Computed properties of MgIn2Te4 (P-42m)

MgIn2Te4 was derived from MgGa2Te4 (P-42m) by replacing Ga by In.

Structure relaxed by r2SCAN in our DFT code. Also run on that structure: the hybrid HSE06 (VASP). Relaxed separately: PBEsol (our DFT code).

Computing times, on virtual CPUs of a shared AMD EPYC server
Method | k-points | One run
r2SCAN (our DFT code) | 4×4×4 | 49 s on 1 CPU
PBEsol (our DFT code) | 4×4×4 | 24 s on 1 CPU
rSCAN (GPAW) | 4×4×4 | not given
rMGGAC (VASP) | 4×4×4 | not given
HSE06 (VASP) | 2×2×2 | not given
DD-r2SCANH (VASP) | 2×2×2 | not given
One run is the wall time to compute the 7-atom cell from scratch, at fixed geometry with those k-points, plus any analysis of its bands, orbitals and charges, which differs between methods. One run of DD-r2SCANH (VASP) leaves out the run for its permittivity.

Spin-orbit coupling is left out of the properties listed below, though the crystal holds Te. For the thermal conductivity, force constants were fitted to randomly displaced supercells, with k-meshes of their own, for the phonons' Boltzmann equation with three-phonon, four-phonon and isotope scattering. The crystal is perfect, ordered and at its 0 K volume, and conduction and scattering by electrons are left out. With r2SCAN or PBEsol, half of about 90 measured crystals came within a fifth and nine in ten within a factor of 2, not counting the softest and most anharmonic, for which no value is given. A learned potential lacks long-range dipole forces, and is typically 10 to 25% from DFT.

The crystal is tetragonal, P-42m (No. 111), with a = 6.285 Å, c = 6.391 Å. Its sites are Mg 1a (0, 0, 0); In 2f (0, 1/2, 1/2); Te 4n (0.269, 0.269, 0.229).

Property | r2SCAN | HSE06 | PBEsol
Band gap (eV) | 1.25 | 1.60 | 0.81
Formation energy (eV/atom) | −0.636 | n/a | −0.430
Volume per atom (Å³) | 36.07 | n/a | 34.54
Mean lattice thermal conductivity at 300 K (W/(m K)) | 4.07 | n/a | n/a
Bulk modulus (GPa) | n/a | n/a | 27

In r2SCAN the gap is direct; the valence edge is mainly Te p; the conduction edge is mainly In s and Te p. The machine-learned potential PET-OMat-S disagrees on the mean lattice thermal conductivity at 300 K, giving 2.98 W/(m K).

At 0 K, r2SCAN finds no imaginary vibration at the zone centre.